Relaxed structures: CuHFCl

In strained CuHFCl, one Cu atom in 8 was replaced by Co, Zn or Pb. All runs used one cell of 32 atoms, in which the atoms and the lattice normal to the strained plane relaxed.

CuHFCl (R3m), under -1% of biaxial strain in the (0001) plane (on the ordered crystal's own axes), relaxed in PBE+D3(BJ):
{"group": "R3m", "cell": {"a": 3.815, "c": 16.329}, "sites": [["Cl", "3a", 0, 0, 0.3873], ["Cu", "3a", 0, 0, 0.0304], ["F", "3a", 0, 0, 0.5704], ["H", "3a", 0, 0, 0.5119]]}

Co substituting for Cu in CuHFCl (R3m), under -1% of biaxial strain in the (0001) plane (on the ordered crystal's own axes), 1 in 8, spin-polarized, relaxed in PBE+D3(BJ):
{"group": "R3m", "cell": {"a": 7.63, "c": 32.162}, "sites": [["Cl", "3a", 0, 0, 0.1996], ["Cl", "3a", 0, 0, 0.6879], ["Cl", "9b", 0.0196, 0.5098, 0.6958], ["Cl", "9b", 0.1684, 0.3368, 0.5257], ["Co", "3a", 0, 0, 0.994], ["Cu", "3a", 0, 0, 0.5194], ["Cu", "9b", 0.0139, 0.5069, 0.0214], ["Cu", "9b", 0.1706, 0.3411, 0.846], ["F", "3a", 0, 0, 0.2911], ["F", "3a", 0, 0, 0.7812], ["F", "9b", 0.0371, 0.5185, 0.7874], ["F", "9b", 0.1916, 0.3833, 0.6171], ["H", "3a", 0, 0, 0.2613], ["H", "3a", 0, 0, 0.7514], ["H", "9b", 0.0374, 0.5187, 0.7575], ["H", "9b", 0.1872, 0.3745, 0.5871]]}

Zn substituting for Cu in CuHFCl (R3m), under -1% of biaxial strain in the (0001) plane (on the ordered crystal's own axes), 1 in 8, relaxed in PBE+D3(BJ):
{"group": "R3m", "cell": {"a": 7.63, "c": 33.047}, "sites": [["Cl", "3a", 0, 0, 0.2009], ["Cl", "3a", 0, 0, 0.6943], ["Cl", "9b", 0.0128, 0.5064, 0.6972], ["Cl", "9b", 0.1671, 0.3342, 0.5242], ["Cu", "3a", 0, 0, 0.5145], ["Cu", "9b", 0.0104, 0.5052, 0.0239], ["Cu", "9b", 0.1705, 0.3411, 0.8482], ["F", "3a", 0, 0, 0.2914], ["F", "3a", 0, 0, 0.7846], ["F", "9b", 0.0193, 0.5096, 0.2808], ["F", "9b", 0.0382, 0.5191, 0.7875], ["H", "3a", 0, 0, 0.2625], ["H", "3a", 0, 0, 0.7557], ["H", "9b", 0.0141, 0.507, 0.2517], ["H", "9b", 0.0375, 0.5188, 0.7585], ["Zn", "3a", 0, 0, 0.9804]]}

Pb substituting for Cu in CuHFCl (R3m), under -1% of biaxial strain in the (0001) plane (on the ordered crystal's own axes), 1 in 8, spin-polarized, relaxed in PBE+D3(BJ):
{"group": "R3m", "cell": {"a": 7.63, "c": 33.342}, "sites": [["Cl", "3a", 0, 0, 0.1987], ["Cl", "3a", 0, 0, 0.7009], ["Cl", "9b", 0.0123, 0.5061, 0.6966], ["Cl", "9b", 0.0251, 0.5125, 0.1938], ["Cu", "3a", 0, 0, 0.4912], ["Cu", "9b", 0.0094, 0.5047, 0.0265], ["Cu", "9b", 0.0183, 0.5092, 0.5286], ["F", "3a", 0, 0, 0.2876], ["F", "3a", 0, 0, 0.791], ["F", "9b", 0.0599, 0.5299, 0.2802], ["F", "9b", 0.1809, 0.3618, 0.1183], ["H", "3a", 0, 0, 0.2589], ["H", "3a", 0, 0, 0.7624], ["H", "9b", 0.0689, 0.5345, 0.251], ["H", "9b", 0.1724, 0.3449, 0.0895], ["Pb", "3a", 0, 0, 0.9556]]}
